Relaxed structures: CaFeC

In CaFeC, every Fe atom was replaced by Co or Ru. Each began in the structure of CaFeC, and the atoms and the lattice relaxed within its symmetry.

CaFeC (P4/nmm), relaxed in r2SCAN (VASP):
{"group": "P4/nmm", "origin": 2, "cell": {"a": 3.451, "c": 8.089}, "sites": [["C", "2c", 0.25, 0.25, 0.1042], ["Ca", "2c", 0.25, 0.25, 0.7082], ["Fe", "2a", 0.25, 0.75, 0]]}

CaFeC (P4/nmm), relaxed in PBEsol (GPAW):
{"group": "P4/nmm", "origin": 2, "cell": {"a": 3.437, "c": 7.975}, "sites": [["C", "2c", 0.25, 0.25, 0.1088], ["Ca", "2c", 0.25, 0.25, 0.7072], ["Fe", "2a", 0.25, 0.75, 0]]}

CaCoC (P4/nmm), relaxed in PBEsol (GPAW):
{"group": "P4/nmm", "origin": 2, "cell": {"a": 3.33, "c": 8.181}, "sites": [["C", "2c", 0.25, 0.25, 0.1235], ["Ca", "2c", 0.25, 0.25, 0.7052], ["Co", "2a", 0.25, 0.75, 0]]}

CaRuC (P4/nmm), held on the lattice of CaFeC, relaxed in r2SCAN (VASP):
{"group": "P4/nmm", "origin": 2, "cell": {"a": 3.451, "c": 8.089}, "sites": [["C", "2c", 0.25, 0.25, 0.1485], ["Ca", "2c", 0.25, 0.25, 0.6892], ["Ru", "2a", 0.25, 0.75, 0]]}

CaRuC (P4/nmm), held on the lattice of CaFeC, relaxed in PBEsol (GPAW):
{"group": "P4/nmm", "origin": 2, "cell": {"a": 3.437, "c": 7.974}, "sites": [["C", "2c", 0.25, 0.25, 0.1482], ["Ca", "2c", 0.25, 0.25, 0.6885], ["Ru", "2a", 0.25, 0.75, 0]]}
